Relaxed structures: BaRuO3

In BaRuO3, every Ba atom was replaced by Ca or Pb. Each began in the structure of BaRuO3, and the atoms and the lattice relaxed within its symmetry.

PbRuO3 (Pm-3m), held on the lattice of BaRuO3, spin-polarized, relaxed in PBEsol:
{"group": "Pm-3m", "cell": {"a": 3.971}, "sites": [["O", "3d", 0, 0, 0.5], ["Pb", "1b", 0.5, 0.5, 0.5], ["Ru", "1a", 0, 0, 0]]}
